Computed properties of La4RhZn3 (Pmm2)

La4RhZn3 was built from La4RhCu3 (Pmm2) by replacing Cu by Zn.

Method
Structure relaxed by PBEsol in a DFT program. Relaxed separately: the hybrid HSEsol and the machine-learned potential PET-MAD-S 1.6.

Computing times, on virtual CPUs of a shared AMD EPYC server
Method | k-points | One run
PBEsol | 9×8×4 | 1.7 min on 1 CPU
HSEsol | 7×7×3 | 2.6 min on 4 CPUs
PET-MAD-S 1.6 | n/a | under 1 s on 1 CPU
PBEsol+DMFT (w2dynamics) | 10×8×4 | not given
One run is the wall time to compute the 8-atom cell from scratch, at fixed geometry with those k-points, plus any analysis of its bands, orbitals and charges, which differs between methods. DMFT's k-points and times are for primitive cells, which can have fewer atoms, and one run covers its bands and all the iterations of its loop.

HSEsol tends to make a metal's bands too wide and its moments too large, so a GGA is often nearer to measurement. HSEsol is HSE06's screened hybrid on PBEsol in place of PBE. The density of states is a broadened average over interpolated bands, and can be 20% or more from the value at the Fermi level itself.

Properties
Formation energy (eV/atom): PBEsol gives −0.349, PET-MAD-S 1.6 gives −0.454
Volume per atom (Å³): PBEsol gives 25.03, HSEsol gives 25.86, PET-MAD-S 1.6 gives 26.10
Bulk modulus (GPa): PET-MAD-S 1.6 gives 45
Density of states at E_F (states/eV per atom): PBEsol gives 0.95, HSEsol gives 0.69
Highest phonon at Γ (cm⁻¹): PBEsol gives 179, PET-MAD-S 1.6 gives 156

It has no band gap in PBEsol, and the states at the Fermi level are mainly La d. It has none in HSEsol either. r2SCAN in a DFT program has no result, as it relaxes the crystal to another structure. Dynamical mean-field theory (PBEsol+DMFT in w2dynamics; U = 4.5 eV and J = 0.67 eV on Rh d; no 4f states) describes the paramagnet at 600 K. Such results depend on U and J. The paramagnet is a Fermi liquid. It has a mass enhancement of 1.0 and no large unscreened d moment.

Stability
At 0 K, PBEsol finds almost no stiffness against one strain.

Structure
The crystal is orthorhombic (Pmm2). Its primitive cell in extended XYZ format, in Å:
8
Lattice="3.9258 0 0 0 4.5652 0 0 0 11.1739" pbc="T T T"
Zn 0 2.283 6.546
Zn 1.963 0 2.353
Zn 1.963 2.283 0.907
Rh 0 0 7.981
La 0 0 10.996
La 0 2.283 3.354
La 1.963 0 5.856
La 1.963 2.283 8.889